Relaxed structures: GeSi2

A uniaxial stress strained GeSi2 along [0001]. Positive strain is tensile. Indices refer to the conventional cell of the ordered crystal (P3m1). On the cubic axes of the simpler crystal in which Si and Ge aren't told apart, [0001] is of the type <111>. The atoms and the rest of the lattice relaxed, so that the only stress is the imposed one.

GeSi2 (P3m1), -1% uniaxial strain along [0001], relaxed in PBEsol (VASP):
{"group": "P3m1", "cell": {"a": 3.899, "c": 9.432}, "sites": [["Ge", "1a", 0, 0, 0.4992], ["Ge", "1c", "2/3", "1/3", 0.8354], ["Si", "1a", 0, 0, 0.2458], ["Si", "1b", "1/3", "2/3", 0.1672], ["Si", "1b", "1/3", "2/3", 0.9195], ["Si", "1c", "2/3", "1/3", 0.5829]]}

GeSi2 (P3m1), +1% uniaxial strain along [0001], relaxed in PBEsol (VASP):
{"group": "P3m1", "cell": {"a": 3.886, "c": 9.622}, "sites": [["Ge", "1a", 0, 0, 0.4982], ["Ge", "1c", "2/3", "1/3", 0.8343], ["Si", "1a", 0, 0, 0.2469], ["Si", "1b", "1/3", "2/3", 0.1662], ["Si", "1b", "1/3", "2/3", 0.9205], ["Si", "1c", "2/3", "1/3", 0.5839]]}

GeSi2 (P3m1), +2% uniaxial strain along [0001], relaxed in PBEsol (VASP):
{"group": "P3m1", "cell": {"a": 3.88, "c": 9.718}, "sites": [["Ge", "1a", 0, 0, 0.4977], ["Ge", "1c", "2/3", "1/3", 0.8339], ["Si", "1a", 0, 0, 0.2474], ["Si", "1b", "1/3", "2/3", 0.1657], ["Si", "1b", "1/3", "2/3", 0.921], ["Si", "1c", "2/3", "1/3", 0.5844]]}

GeSi2 (P3m1), +2% uniaxial strain along [0001], other dimensions held, relaxed in PBEsol (VASP):
{"group": "P3m1", "cell": {"a": 3.892, "c": 9.718}, "sites": [["Ge", "1a", 0, 0, 0.4978], ["Ge", "1c", "2/3", "1/3", 0.8341], ["Si", "1a", 0, 0, 0.2472], ["Si", "1b", "1/3", "2/3", 0.1658], ["Si", "1b", "1/3", "2/3", 0.9208], ["Si", "1c", "2/3", "1/3", 0.5842]]}
